Relaxed structures: ScMoCr4

The amount of Co in ScMoCr4 was varied, by putting it in place of one Cr atom in cells of 24 and 6 atoms. In each cell the atoms and the lattice relaxed.

ScMoCr4 (F-43m), relaxed in PBEsol (our DFT code):
{"group": "F-43m", "cell": {"a": 6.844}, "sites": [["Cr", "16e", 0.1247, 0.1247, 0.6247], ["Mo", "4c", 0.25, 0.25, 0.25], ["Sc", "4a", 0, 0, 0]]}

ScMoCr4 (F-43m), relaxed in LDA (Quantum ESPRESSO):
{"group": "F-43m", "cell": {"a": 6.783}, "sites": [["Cr", "16e", 0.1246, 0.1246, 0.6246], ["Mo", "4c", 0.25, 0.25, 0.25], ["Sc", "4a", 0, 0, 0]]}

ScMoCr4 (F-43m), relaxed in rMS-RPBEl (VASP):
{"group": "F-43m", "cell": {"a": 6.883}, "sites": [["Cr", "16e", 0.1245, 0.1245, 0.6245], ["Mo", "4c", 0.25, 0.25, 0.25], ["Sc", "4a", 0, 0, 0]]}

ScMoCr4 (F-43m), relaxed in HSE06 (our DFT code):
{"group": "F-43m", "cell": {"a": 6.846}, "sites": [["Cr", "16e", 0.1246, 0.1246, 0.6246], ["Mo", "4c", 0.25, 0.25, 0.25], ["Sc", "4a", 0, 0, 0]]}

Co substituting for Cr in ScMoCr4 (F-43m), 6.25% Co, relaxed in r2SCAN (our DFT code):
{"group": "R3m", "cell": {"a": 9.688, "c": 12.004}, "sites": [["Co", "3a", 0, 0, 0.3718], ["Cr", "9b", 0.0814, 0.1629, 0.5433], ["Cr", "9b", 0.1668, 0.3335, 0.7087], ["Cr", "9b", 0.1673, 0.0837, 0.2067], ["Cr", "18c", 0.0826, 0.4155, 0.5413], ["Mo", "3a", 0, 0, 0.7492], ["Mo", "9b", 0.0021, 0.5011, 0.7506], ["Sc", "3a", 0, 0, 0.9983], ["Sc", "9b", 0.0041, 0.502, 0.0016]]}

Co substituting for Cr in ScMoCr4 (F-43m), 6.25% Co, relaxed in PBEsol (our DFT code):
{"group": "R3m", "cell": {"a": 9.625, "c": 11.927}, "sites": [["Co", "3a", 0, 0, 0.3724], ["Cr", "9b", 0.0816, 0.1632, 0.5433], ["Cr", "9b", 0.1667, 0.3334, 0.7087], ["Cr", "9b", 0.1671, 0.0835, 0.2069], ["Cr", "18c", 0.0826, 0.4155, 0.5412], ["Mo", "3a", 0, 0, 0.7496], ["Mo", "9b", 0.0017, 0.5008, 0.7505], ["Sc", "3a", 0, 0, 0.9984], ["Sc", "9b", 0.0037, 0.5018, 0.0015]]}

Co substituting for Cr in ScMoCr4 (F-43m), 6.25% Co, relaxed in rMS-RPBEl (VASP):
{"group": "R3m", "cell": {"a": 9.677, "c": 12.005}, "sites": [["Co", "3a", 0, 0, 0.3714], ["Cr", "9b", 0.0813, 0.1625, 0.5436], ["Cr", "9b", 0.1668, 0.3335, 0.7091], ["Cr", "9b", 0.1679, 0.0839, 0.2062], ["Cr", "18c", 0.0826, 0.4156, 0.5413], ["Mo", "3a", 0, 0, 0.7492], ["Mo", "9b", 0.0018, 0.5009, 0.7508], ["Sc", "3a", 0, 0, 0.9979], ["Sc", "9b", 0.0045, 0.5022, 0.0016]]}

Co substituting for Cr in ScMoCr4 (F-43m), 6.25% Co, relaxed in HSE06 (our DFT code):
{"group": "R3m", "cell": {"a": 9.625, "c": 11.946}, "sites": [["Co", "3a", 0, 0, 0.3691], ["Cr", "9b", 0.0808, 0.1617, 0.5441], ["Cr", "9b", 0.1671, 0.3342, 0.7093], ["Cr", "9b", 0.1686, 0.0843, 0.2056], ["Cr", "18c", 0.0827, 0.4152, 0.5414], ["Mo", "3a", 0, 0, 0.7483], ["Mo", "9b", 0.0031, 0.5015, 0.7511], ["Sc", "3a", 0, 0, 0.9975], ["Sc", "9b", 0.0057, 0.5028, 0.0023]]}

Co substituting for Cr in ScMoCr4 (F-43m), 25% Co, relaxed in r2SCAN (our DFT code):
6
Lattice="0 3.3459 3.3459 3.4915 -0.1456 3.4915 3.3459 3.3459 0" pbc="T T T"
Cr 2.584 2.46 2.584
Cr 4.232 4.107 2.584
Sc 3.469 -0.123 3.469
Cr 2.584 4.107 4.232
Co 4.345 2.347 4.345
Mo 5.08 4.957 5.08

Co substituting for Cr in ScMoCr4 (F-43m), 25% Co, relaxed in PBEsol (our DFT code):
6
Lattice="0 3.328 3.328 3.4658 -0.1379 3.4658 3.328 3.328 0" pbc="T T T"
Cr 2.565 2.448 2.565
Cr 4.208 4.091 2.565
Sc 3.444 -0.116 3.444
Cr 2.565 4.091 4.208
Co 4.31 2.346 4.31
Mo 5.056 4.928 5.056

Co substituting for Cr in ScMoCr4 (F-43m), 25% Co, relaxed in LDA (Quantum ESPRESSO):
6
Lattice="0 3.2942 3.2942 3.4366 -0.1424 3.4366 3.2942 3.2942 0" pbc="T T T"
Cr 2.54 2.42 2.54
Cr 4.168 4.048 2.54
Sc 3.415 -0.121 3.415
Cr 2.54 4.048 4.168
Co 4.272 2.317 4.272
Mo 5.011 4.872 5.011

Co substituting for Cr in ScMoCr4 (F-43m), 25% Co, relaxed in rMS-RPBEl (VASP):
6
Lattice="0 3.3394 3.3394 3.4984 -0.159 3.4984 3.3394 3.3394 0" pbc="T T T"
Cr 2.587 2.451 2.587
Cr 4.228 4.092 2.587
Sc 3.476 -0.137 3.476
Cr 2.587 4.092 4.228
Co 4.349 2.33 4.349
Mo 5.076 4.942 5.076

Co substituting for Cr in ScMoCr4 (F-43m), 25% Co, relaxed in HSE06 (our DFT code):
6
Lattice="0 3.3066 3.3066 3.4993 -0.1926 3.4993 3.3066 3.3066 0" pbc="T T T"
Cr 2.582 2.418 2.582
Cr 4.195 4.031 2.582
Sc 3.473 -0.166 3.473
Cr 2.582 4.031 4.195
Co 4.351 2.262 4.351
Mo 5.032 4.888 5.032
